Relaxed structures: ScSe

In ScSe, one Se atom in 16 (site 1 of 2) was replaced by S or I. All runs used one cell of 32 atoms, in which the atoms and the lattice relaxed.

ScSe (P63/mmc), relaxed in PBEsol (VASP):
{"group": "P6_3/mmc", "cell": {"a": 3.768, "c": 12.831}, "sites": [["Sc", "4f", "1/3", "2/3", 0.6172], ["Se", "2a", 0, 0, 0], ["Se", "2c", "1/3", "2/3", 0.25]]}

ScSe (P63/mmc), relaxed in LDA (our DFT code):
{"group": "P6_3/mmc", "cell": {"a": 3.727, "c": 12.676}, "sites": [["Sc", "4f", "1/3", "2/3", 0.1172], ["Se", "2a", 0, 0, 0], ["Se", "2d", "1/3", "2/3", 0.75]]}

ScSe (P63/mmc), relaxed in HSE06 (our DFT code):
{"group": "P6_3/mmc", "cell": {"a": 3.793, "c": 12.918}, "sites": [["Sc", "4f", "1/3", "2/3", 0.1172], ["Se", "2a", 0, 0, 0], ["Se", "2d", "1/3", "2/3", 0.75]]}

ScSe (P63/mmc), relaxed in HSE12s (our DFT code):
{"group": "P6_3/mmc", "cell": {"a": 3.791, "c": 12.911}, "sites": [["Sc", "4f", "1/3", "2/3", 0.6174], ["Se", "2a", 0, 0, 0], ["Se", "2c", "1/3", "2/3", 0.25]]}

S substituting for Se (site 1 of 2) in ScSe (P63/mmc), 1 in 16, relaxed in r2SCAN (our DFT code):
{"group": "P-3m1", "cell": {"a": 7.625, "c": 12.848}, "sites": [["S", "1a", 0, 0, 0], ["Sc", "2d", "1/3", "2/3", 0.118], ["Sc", "2d", "1/3", "2/3", 0.3828], ["Sc", "6i", 0.1561, 0.3121, 0.8871], ["Sc", "6i", 0.1686, 0.3373, 0.6187], ["Se", "1b", 0, 0, 0.5], ["Se", "2d", "1/3", "2/3", 0.7543], ["Se", "3e", 0, 0.5, 0], ["Se", "3f", 0, 0.5, 0.5], ["Se", "6i", 0.1664, 0.3328, 0.2499]]}

S substituting for Se (site 1 of 2) in ScSe (P63/mmc), 1 in 16, relaxed in PBEsol (VASP):
{"group": "P-3m1", "cell": {"a": 7.522, "c": 12.771}, "sites": [["S", "1a", 0, 0, 0], ["Sc", "2d", "1/3", "2/3", 0.1174], ["Sc", "2d", "1/3", "2/3", 0.3828], ["Sc", "6i", 0.1574, 0.3148, 0.8869], ["Sc", "6i", 0.1684, 0.3367, 0.6185], ["Se", "1b", 0, 0, 0.5], ["Se", "2d", "1/3", "2/3", 0.7547], ["Se", "3e", 0, 0.5, 0], ["Se", "3f", 0, 0.5, 0.5], ["Se", "6i", 0.1664, 0.3329, 0.2498]]}

S substituting for Se (site 1 of 2) in ScSe (P63/mmc), 1 in 16, relaxed in LDA (our DFT code):
{"group": "P-3m1", "cell": {"a": 7.439, "c": 12.624}, "sites": [["S", "1a", 0, 0, 0], ["Sc", "2d", "1/3", "2/3", 0.1172], ["Sc", "2d", "1/3", "2/3", 0.3828], ["Sc", "6i", 0.1578, 0.3157, 0.8869], ["Sc", "6i", 0.1682, 0.3364, 0.6183], ["Se", "1b", 0, 0, 0.5], ["Se", "2d", "1/3", "2/3", 0.7548], ["Se", "3e", 0, 0.5, 0], ["Se", "3f", 0, 0.5, 0.5], ["Se", "6i", 0.1664, 0.3329, 0.2498]]}

S substituting for Se (site 1 of 2) in ScSe (P63/mmc), 1 in 16, relaxed in HSE06 (our DFT code):
{"group": "P-3m1", "cell": {"a": 7.585, "c": 12.833}, "sites": [["S", "1a", 0, 0, 0], ["Sc", "2d", "1/3", "2/3", 0.1182], ["Sc", "2d", "1/3", "2/3", 0.3832], ["Sc", "6i", 0.1542, 0.3084, 0.8877], ["Sc", "6i", 0.1692, 0.3383, 0.6184], ["Se", "1b", 0, 0, 0.5], ["Se", "2d", "1/3", "2/3", 0.7551], ["Se", "3e", 0, 0.5, 0], ["Se", "3f", 0, 0.5, 0.5], ["Se", "6i", 0.1665, 0.333, 0.2503]]}

I substituting for Se (site 1 of 2) in ScSe (P63/mmc), 1 in 16, relaxed in r2SCAN (our DFT code):
{"group": "P-3m1", "cell": {"a": 7.688, "c": 13.004}, "sites": [["I", "1a", 0, 0, 0], ["Sc", "2d", "1/3", "2/3", 0.1171], ["Sc", "2d", "1/3", "2/3", 0.382], ["Sc", "6i", 0.1627, 0.3255, 0.6157], ["Sc", "6i", 0.1853, 0.3707, 0.8738], ["Se", "1b", 0, 0, 0.5], ["Se", "2d", "1/3", "2/3", 0.7361], ["Se", "3e", 0, 0.5, 0], ["Se", "3f", 0, 0.5, 0.5], ["Se", "6i", 0.1667, 0.3334, 0.2493]]}

I substituting for Se (site 1 of 2) in ScSe (P63/mmc), 1 in 16, relaxed in PBEsol (VASP):
{"group": "P-3m1", "cell": {"a": 7.581, "c": 12.918}, "sites": [["I", "1a", 0, 0, 0], ["Sc", "2d", "1/3", "2/3", 0.1174], ["Sc", "2d", "1/3", "2/3", 0.3825], ["Sc", "6i", 0.1633, 0.3267, 0.6156], ["Sc", "6i", 0.1832, 0.3664, 0.8746], ["Se", "1b", 0, 0, 0.5], ["Se", "2d", "1/3", "2/3", 0.7377], ["Se", "3e", 0, 0.5, 0], ["Se", "3f", 0, 0.5, 0.5], ["Se", "6i", 0.1665, 0.3331, 0.2494]]}

I substituting for Se (site 1 of 2) in ScSe (P63/mmc), 1 in 16, relaxed in LDA (our DFT code):
{"group": "P-3m1", "cell": {"a": 7.5, "c": 12.756}, "sites": [["I", "1a", 0, 0, 0], ["Sc", "2d", "1/3", "2/3", 0.1173], ["Sc", "2d", "1/3", "2/3", 0.3827], ["Sc", "6i", 0.1637, 0.3274, 0.6156], ["Sc", "6i", 0.1824, 0.3648, 0.8751], ["Se", "1b", 0, 0, 0.5], ["Se", "2d", "1/3", "2/3", 0.7385], ["Se", "3e", 0, 0.5, 0], ["Se", "3f", 0, 0.5, 0.5], ["Se", "6i", 0.1666, 0.3331, 0.2496]]}

I substituting for Se (site 1 of 2) in ScSe (P63/mmc), 1 in 16, relaxed in HSE06 (our DFT code):
{"group": "P-3m1", "cell": {"a": 7.642, "c": 13.003}, "sites": [["I", "1a", 0, 0, 0], ["Sc", "2d", "1/3", "2/3", 0.1166], ["Sc", "2d", "1/3", "2/3", 0.3819], ["Sc", "6i", 0.1613, 0.3226, 0.6154], ["Sc", "6i", 0.1864, 0.3728, 0.8739], ["Se", "1b", 0, 0, 0.5], ["Se", "2d", "1/3", "2/3", 0.7346], ["Se", "3e", 0, 0.5, 0], ["Se", "3f", 0, 0.5, 0.5], ["Se", "6i", 0.1666, 0.3333, 0.2489]]}

I substituting for Se (site 1 of 2) in ScSe (P63/mmc), 1 in 16, relaxed in HSE12s (our DFT code):
{"group": "P-3m1", "cell": {"a": 7.635, "c": 13.004}, "sites": [["I", "1a", 0, 0, 0], ["Sc", "2d", "1/3", "2/3", 0.1168], ["Sc", "2d", "1/3", "2/3", 0.3818], ["Sc", "6i", 0.1618, 0.3237, 0.6156], ["Sc", "6i", 0.186, 0.3721, 0.8737], ["Se", "1b", 0, 0, 0.5], ["Se", "2d", "1/3", "2/3", 0.7348], ["Se", "3e", 0, 0.5, 0], ["Se", "3f", 0, 0.5, 0.5], ["Se", "6i", 0.1666, 0.3333, 0.249]]}
